SrCa2Al (P4mm)

The starting structure is a calculated one from the Alexandria database (agm003168476).

Method
The geometry is from r2SCAN (our DFT code, 500 eV cutoff) under symmetry constraints. Values from the hybrid HSE06 (our DFT code) follow a separate relaxation.

Computing times, on virtual CPUs of a shared AMD EPYC server
Method | k-points | One run
r2SCAN (our DFT code) | 10×10×4 | 45 s on 1 CPU
HSE06 (our DFT code) | 8×8×3 | 78 s on 2 CPUs
One run is the wall time to compute the 4-atom cell from scratch, at fixed geometry with those k-points, plus any analysis of its bands, orbitals and charges, which differs between methods.

The plasma energy is the unscreened one, from the bands' slopes on the Fermi surface, which was sampled on a fine grid of its own, and not on the k-mesh. It is not the plasmon's energy, which is shifted by transitions between bands. Among metals that have been measured, Drude fits to optical data mostly come within 10% of such values for simple and noble metals. They are up to about 40% lower for transition metals and their compounds, and lower still for strongly correlated ones. The mean over directions is a root mean square. The resistivity is only the part that phonons cause in a perfect, ordered crystal, by the Boltzmann equation with harmonic phonons and no thermal expansion. In tests, half of 74 compounds measured 1.1 to 2 times r2SCAN's value, or 1.2 to 2.1 times PBEsol's, in part from their defects. A quarter measured more, carbides often several times as much, and a few about a third less than was computed. The mean over directions is the inverse of the mean conductivity, and is near a polycrystal's value. HSE06 tends to make a metal's bands too wide and its moments too large, so a GGA is often nearer to measurement.

Structure
The crystal is tetragonal (P4mm). Its primitive cell in extended XYZ format, in Å:
4
Lattice="3.9062 0 0 0 3.9062 0 0 0 9.6729" pbc="T T T"
Al 1.953 1.953 2.047
Ca 0 0 3.715
Ca 1.953 1.953 6.531
Sr 0 0 0.016

Properties
Property | Method and value
Formation energy (eV/atom) | r2SCAN gives −0.087, HSE06 gives −0.066
Volume per atom (Å³) | r2SCAN gives 36.90, HSE06 gives 37.03
Resistivity from phonons at 300 K (mean over directions), in μΩ cm | r2SCAN gives 33.9
Drude plasma energy (mean over directions), in eV | r2SCAN gives 3.64

It has no band gap in r2SCAN. It has none in HSE06 either. LDA in the program GPAW disagrees on the volume per atom, giving 33.35 Å³. Local-orbital PBEsol in the program SIESTA disagrees on the volume per atom, giving 34.30 Å³.

Stability
At 0 K, r2SCAN finds no imaginary vibration in a supercell of 72 atoms.